Crystal record: NbHfCN (I-4m2)

NbHfCN was built from TiHfCN (I-4m2; itself made from HfN by substitution) by replacing Ti by Nb.

How was it computed?
Structure relaxed by r2SCAN in a DFT program. Relaxed separately: PBEsol, the machine-learned potential MACE-MPA-0 and the hybrid HISS.

Computing times, on virtual CPUs of a shared AMD EPYC server
Method | k-points | One run
r2SCAN | 11×11×11 | 1.8 min on 1 CPU
PBEsol | 11×11×11 | 59 s on 1 CPU
r2SCAN+SOC | 11×11×11 | 2 min on 2 CPUs
HSE06 | 9×9×9 | 59 s on 8 CPUs
HISS | 9×9×9 | 63 s on 8 CPUs
MACE-MPA-0 | n/a | under 1 s on 1 CPU
PBEsol+DMFT (w2dynamics) | 12×12×12 | not given
One run is the wall time to compute the 8-atom cell from scratch, at fixed geometry with those k-points, plus any analysis of its bands, orbitals and charges, which differs between methods. DMFT's k-points and times are for primitive cells, which can have fewer atoms, and one run covers its bands and all the iterations of its loop.

The formation energy's elemental references include diamond-cubic C. HISS tends to make a metal's bands too wide and its moments too large, so a GGA is often nearer to measurement. HISS is a doubly range-separated hybrid on PBE, with exact exchange only at middle range. The density of states is a broadened average over interpolated bands, and can be 20% or more from the value at the Fermi level itself.

Where are the atoms?
The crystal is tetragonal (I-4m2). Its primitive cell in POSCAR format:
NbHfCN
1.0
-2.2547 2.2547 4.5431
2.2547 -2.2547 4.5431
2.2547 2.2547 -4.5431
C N Nb Hf
2 2 2 2
Direct
0.5 0.5 0
0.25 0.75 0.5
0 0 0
0.75 0.25 0.5
0.0142 0.5142 0.5
0.4858 0.9858 0.5
0.2514 0.2514 0
0.7486 0.7486 0

What does the calculation predict?
Formation energy (eV/atom): r2SCAN gives −1.266, PBEsol gives −1.214, MACE-MPA-0 gives −1.151
Volume per atom (Å³): r2SCAN gives 11.55, PBEsol gives 11.31, MACE-MPA-0 gives 11.58, HISS gives 11.34
Bulk modulus (GPa): PBEsol gives 285, MACE-MPA-0 gives 294
Density of states at E_F (states/eV per atom): r2SCAN gives 0.27, PBEsol gives 0.29, HISS gives 0.21
Shear modulus (GPa): PBEsol gives 194, MACE-MPA-0 gives 164
Debye temperature from elasticity (K): PBEsol gives 619, MACE-MPA-0 gives 574
Highest phonon at Γ (cm⁻¹): PBEsol gives 657, MACE-MPA-0 gives 624

It has no band gap in r2SCAN, and the states at the Fermi level are mainly Nb d and Hf d. It has none in HSE06 or HISS either. Dynamical mean-field theory (PBEsol+DMFT in w2dynamics; U = 3.1 eV and J = 0.48 eV on Nb d; a static U of 6 eV on N p) describes the paramagnet at 600 K. Such results depend on U and J, and some true Mott insulators stay metals. The paramagnet is a Fermi liquid. It has a mass enhancement of 1.1 and no large unscreened d moment.

What is known of its stability?
At 0 K, PBEsol finds an imaginary vibration in a supercell of 512 atoms, which may only come from too few k-points.